Relaxed structures: Cs2TeCl6

In Cs2TeCl6, one Te atom in 4 was replaced by Ga, In or Bi. All runs used one cell of 36 atoms, in which the atoms and the lattice relaxed.

Cs2TeCl6 (Fm-3m), relaxed in r2SCAN:
{"group": "Fm-3m", "cell": {"a": 10.575}, "sites": [["Cl", "24e", 0, 0, 0.2419], ["Cs", "8c", 0.25, 0.25, 0.25], ["Te", "4a", 0, 0, 0]]}

Cs2TeCl6 (Fm-3m), relaxed in r2SCAN+D4:
{"group": "Fm-3m", "cell": {"a": 10.478}, "sites": [["Cl", "24e", 0, 0, 0.2439], ["Cs", "8c", 0.25, 0.25, 0.25], ["Te", "4a", 0, 0, 0]]}

In substituting for Te in Cs2TeCl6 (Fm-3m), 1 in 4, relaxed in r2SCAN:
{"group": "Pm-3m", "cell": {"a": 10.526}, "sites": [["Cl", "6e", 0, 0, 0.2412], ["Cl", "6f", 0.2401, 0.5, 0.5], ["Cl", "12h", 0, 0.2598, 0.5], ["Cs", "8g", 0.2406, 0.2406, 0.2406], ["In", "1a", 0, 0, 0], ["Te", "3c", 0, 0.5, 0.5]]}

In substituting for Te in Cs2TeCl6 (Fm-3m), 1 in 4, relaxed in PBEsol:
{"group": "Pm-3m", "cell": {"a": 10.389}, "sites": [["Cl", "6e", 0, 0, 0.2433], ["Cl", "6f", 0.2422, 0.5, 0.5], ["Cl", "12h", 0, 0.2576, 0.5], ["Cs", "8g", 0.2402, 0.2402, 0.2402], ["In", "1a", 0, 0, 0], ["Te", "3c", 0, 0.5, 0.5]]}

In substituting for Te in Cs2TeCl6 (Fm-3m), 1 in 4, relaxed in r2SCAN+D4:
{"group": "Pm-3m", "cell": {"a": 10.426}, "sites": [["Cl", "6e", 0, 0, 0.2431], ["Cl", "6f", 0.2423, 0.5, 0.5], ["Cl", "12h", 0, 0.2578, 0.5], ["Cs", "8g", 0.2414, 0.2414, 0.2414], ["In", "1a", 0, 0, 0], ["Te", "3c", 0, 0.5, 0.5]]}

Bi substituting for Te in Cs2TeCl6 (Fm-3m), 1 in 4, relaxed in r2SCAN:
{"group": "Pm-3m", "cell": {"a": 10.567}, "sites": [["Bi", "1a", 0, 0, 0], ["Cl", "6e", 0, 0, 0.2498], ["Cl", "6f", 0.2415, 0.5, 0.5], ["Cl", "12h", 0, 0.2587, 0.5], ["Cs", "8g", 0.2483, 0.2483, 0.2483], ["Te", "3c", 0, 0.5, 0.5]]}

Bi substituting for Te in Cs2TeCl6 (Fm-3m), 1 in 4, relaxed in PBEsol:
{"group": "Pm-3m", "cell": {"a": 10.428}, "sites": [["Bi", "1a", 0, 0, 0], ["Cl", "6e", 0, 0, 0.2521], ["Cl", "6f", 0.2435, 0.5, 0.5], ["Cl", "12h", 0, 0.2567, 0.5], ["Cs", "8g", 0.2481, 0.2481, 0.2481], ["Te", "3c", 0, 0.5, 0.5]]}

Bi substituting for Te in Cs2TeCl6 (Fm-3m), 1 in 4, relaxed in r2SCAN+D4:
{"group": "Pm-3m", "cell": {"a": 10.473}, "sites": [["Bi", "1a", 0, 0, 0], ["Cl", "6e", 0, 0, 0.2518], ["Cl", "6f", 0.2434, 0.5, 0.5], ["Cl", "12h", 0, 0.2569, 0.5], ["Cs", "8g", 0.2484, 0.2484, 0.2484], ["Te", "3c", 0, 0.5, 0.5]]}
